Relaxed structures: TeAs2

A uniaxial stress strained TeAs2 along [1-100]. Positive strain is tensile. The atoms and the rest of the lattice relaxed, so that the only stress is the imposed one.

TeAs2 (P-3m1), relaxed in r2SCAN+D3(BJ) (VASP):
{"group": "P-3m1", "cell": {"a": 3.917, "c": 16.722}, "sites": [["As", "2c", 0, 0, 0.3638], ["As", "2d", "1/3", "2/3", 0.1136], ["As", "2d", "1/3", "2/3", 0.4375], ["Te", "1a", 0, 0, 0], ["Te", "2d", "1/3", "2/3", 0.7888]]}

TeAs2 (P-3m1), relaxed in rev-vdW-DF2 (VASP):
{"group": "P-3m1", "cell": {"a": 3.97, "c": 16.51}, "sites": [["As", "2c", 0, 0, 0.3615], ["As", "2d", "1/3", "2/3", 0.1159], ["As", "2d", "1/3", "2/3", 0.4377], ["Te", "1a", 0, 0, 0], ["Te", "2d", "1/3", "2/3", 0.7841]]}

TeAs2 (P-3m1), relaxed in SCAN+rVV10 (VASP):
{"group": "P-3m1", "cell": {"a": 3.928, "c": 16.273}, "sites": [["As", "2c", 0, 0, 0.3622], ["As", "2d", "1/3", "2/3", 0.1154], ["As", "2d", "1/3", "2/3", 0.4378], ["Te", "1a", 0, 0, 0], ["Te", "2d", "1/3", "2/3", 0.7843]]}

TeAs2 (P-3m1), -0.75% uniaxial strain along [1-100], relaxed in r2SCAN+D3(BJ) (VASP):
{"group": "C2/m", "cell": {"a": 6.734, "b": 3.925, "c": 16.8, "beta": 90.31}, "sites": [["As", "4i", 0.0004, 0, 0.6359], ["As", "4i", 0.167, 0.5, 0.4376], ["As", "4i", 0.167, 0.5, 0.1132], ["Te", "2a", 0, 0, 0], ["Te", "4i", 0.1659, 0.5, 0.7894]]}

TeAs2 (P-3m1), -0.75% uniaxial strain along [1-100], relaxed in rev-vdW-DF2 (VASP):
{"group": "C2/m", "cell": {"a": 6.824, "b": 3.977, "c": 16.565, "beta": 90.28}, "sites": [["As", "4i", 0.0003, 0, 0.6384], ["As", "4i", 0.1668, 0.5, 0.1157], ["As", "4i", 0.1669, 0.5, 0.4377], ["Te", "2a", 0, 0, 0], ["Te", "4i", 0.1661, 0.5, 0.7844]]}

TeAs2 (P-3m1), -0.75% uniaxial strain along [1-100], relaxed in SCAN+rVV10 (VASP):
{"group": "C2/m", "cell": {"a": 6.751, "b": 3.934, "c": 16.349, "beta": 90.31}, "sites": [["As", "4i", 0.0007, 0, 0.6374], ["As", "4i", 0.1668, 0.5, 0.438], ["As", "4i", 0.167, 0.5, 0.1152], ["Te", "2a", 0, 0, 0], ["Te", "4i", 0.1658, 0.5, 0.7847]]}

TeAs2 (P-3m1), +0.75% uniaxial strain along [1-100], relaxed in r2SCAN+D3(BJ) (VASP):
{"group": "C2/m", "cell": {"a": 6.836, "b": 3.909, "c": 16.659, "beta": 90.31}, "sites": [["As", "4i", 0.0003, 0, 0.6363], ["As", "4i", 0.1662, 0.5, 0.5626], ["As", "4i", 0.1663, 0.5, 0.8862], ["Te", "2a", 0, 0, 0], ["Te", "4i", 0.1674, 0.5, 0.2116]]}

TeAs2 (P-3m1), +0.75% uniaxial strain along [1-100], relaxed in rev-vdW-DF2 (VASP):
{"group": "C2/m", "cell": {"a": 6.927, "b": 3.96, "c": 16.466, "beta": 90.28}, "sites": [["As", "4i", 0.0002, 0, 0.6385], ["As", "4i", 0.1664, 0.5, 0.884], ["As", "4i", 0.1664, 0.5, 0.5624], ["Te", "2a", 0, 0, 0], ["Te", "4i", 0.1672, 0.5, 0.216]]}

TeAs2 (P-3m1), +0.75% uniaxial strain along [1-100], relaxed in SCAN+rVV10 (VASP):
{"group": "C2/m", "cell": {"a": 6.853, "b": 3.919, "c": 16.224, "beta": 90.3}, "sites": [["As", "4i", 0.0005, 0, 0.6378], ["As", "4i", 0.1663, 0.5, 0.8844], ["As", "4i", 0.1665, 0.5, 0.5621], ["Te", "2a", 0, 0, 0], ["Te", "4i", 0.1676, 0.5, 0.216]]}

TeAs2 (P-3m1), +1.5% uniaxial strain along [1-100], relaxed in r2SCAN+D3(BJ) (VASP):
{"group": "C2/m", "cell": {"a": 6.887, "b": 3.902, "c": 16.589, "beta": 90.64}, "sites": [["As", "4i", 0.0007, 0, 0.6366], ["As", "4i", 0.1653, 0.5, 0.5627], ["As", "4i", 0.1658, 0.5, 0.8859], ["Te", "2a", 0, 0, 0], ["Te", "4i", 0.1686, 0.5, 0.2121]]}

TeAs2 (P-3m1), +1.5% uniaxial strain along [1-100], relaxed in rev-vdW-DF2 (VASP):
{"group": "C2/m", "cell": {"a": 6.979, "b": 3.953, "c": 16.42, "beta": 90.58}, "sites": [["As", "4i", 0.0007, 0, 0.6386], ["As", "4i", 0.1659, 0.5, 0.5624], ["As", "4i", 0.1662, 0.5, 0.8839], ["Te", "2a", 0, 0, 0], ["Te", "4i", 0.1679, 0.5, 0.2161]]}

TeAs2 (P-3m1), +1.5% uniaxial strain along [1-100], relaxed in SCAN+rVV10 (VASP):
{"group": "C2/m", "cell": {"a": 6.904, "b": 3.91, "c": 16.167, "beta": 90.66}, "sites": [["As", "4i", 0.0011, 0, 0.6381], ["As", "4i", 0.1653, 0.5, 0.5623], ["As", "4i", 0.1656, 0.5, 0.8842], ["Te", "2a", 0, 0, 0], ["Te", "4i", 0.1691, 0.5, 0.2163]]}

TeAs2 (P-3m1), +1.5% uniaxial strain along [1-100], other dimensions held, relaxed in r2SCAN+D3(BJ) (VASP):
{"group": "C2/m", "cell": {"a": 6.887, "b": 3.917, "c": 16.723, "beta": 90.0}, "sites": [["As", "4i", 0.0004, 0, 0.3639], ["As", "4i", 0.1667, 0.5, 0.5629], ["As", "4i", 0.1679, 0.5, 0.8867], ["Te", "2a", 0, 0, 0], ["Te", "4i", 0.1644, 0.5, 0.2104]]}

TeAs2 (P-3m1), +1.5% uniaxial strain along [1-100], other dimensions held, relaxed in rev-vdW-DF2 (VASP):
{"group": "C2/m", "cell": {"a": 6.979, "b": 3.97, "c": 16.512, "beta": 90.0}, "sites": [["As", "4i", 0, 0, 0.3616], ["As", "4i", 0.1674, 0.5, 0.5627], ["As", "4i", 0.1675, 0.5, 0.8843], ["Te", "2a", 0, 0, 0], ["Te", "4i", 0.1647, 0.5, 0.2151]]}

TeAs2 (P-3m1), +1.5% uniaxial strain along [1-100], other dimensions held, relaxed in SCAN+rVV10 (VASP):
{"group": "C2/m", "cell": {"a": 6.904, "b": 3.927, "c": 16.277, "beta": 90.0}, "sites": [["As", "4i", 0.0001, 0, 0.6379], ["As", "4i", 0.1677, 0.5, 0.5628], ["As", "4i", 0.1679, 0.5, 0.885], ["Te", "2a", 0, 0, 0], ["Te", "4i", 0.1643, 0.5, 0.2147]]}
